Relaxed structures: WMoN2

The Mo and W atoms of WMoN2 were arranged in different patterns on the sites that they share. All patterns used one cell of 16 atoms with 8 of these sites, and the atoms and the lattice relaxed.

WMoN2 (P-6m2), P-6m2 order with 12% unlike pairs, relaxed in PBEsol (VASP):
{"group": "P-6m2", "cell": {"a": 2.835, "c": 11.37}, "sites": [["Mo", "2g", 0, 0, 0.3767], ["N", "1c", "1/3", "2/3", 0], ["N", "1d", "1/3", "2/3", 0.5], ["N", "2i", "2/3", "1/3", 0.2502], ["W", "2g", 0, 0, 0.1267]]}

WMoN2 (P3m1), unstable to distortion according to a learned potential, relaxed in PBEsol (VASP):
{"group": "P3m1", "cell": {"a": 2.835, "c": 22.739}, "sites": [["Mo", "1a", 0, 0, 0.188], ["Mo", "1a", 0, 0, 0.3113], ["Mo", "1a", 0, 0, 0.6879], ["Mo", "1a", 0, 0, 0.9378], ["N", "1b", "1/3", "2/3", 0.1249], ["N", "1b", "1/3", "2/3", 0.3747], ["N", "1b", "1/3", "2/3", 0.6249], ["N", "1b", "1/3", "2/3", 0.8749], ["N", "1c", "2/3", "1/3", 0.0006], ["N", "1c", "2/3", "1/3", 0.2497], ["N", "1c", "2/3", "1/3", 0.4997], ["N", "1c", "2/3", "1/3", 0.7506], ["W", "1a", 0, 0, 0.0628], ["W", "1a", 0, 0, 0.4364], ["W", "1a", 0, 0, 0.563], ["W", "1a", 0, 0, 0.8128]]}

WMoN2 (P-6m2), P-6m2 order with 6% unlike pairs, relaxed in PBEsol (VASP):
{"group": "P-6m2", "cell": {"a": 2.835, "c": 22.744}, "sites": [["Mo", "2g", 0, 0, 0.0618], ["Mo", "2g", 0, 0, 0.1853], ["N", "1e", "2/3", "1/3", 0], ["N", "1f", "2/3", "1/3", 0.5], ["N", "2h", "1/3", "2/3", 0.124], ["N", "2h", "1/3", "2/3", 0.374], ["N", "2i", "2/3", "1/3", 0.2488], ["W", "2g", 0, 0, 0.3103], ["W", "2g", 0, 0, 0.4368]]}
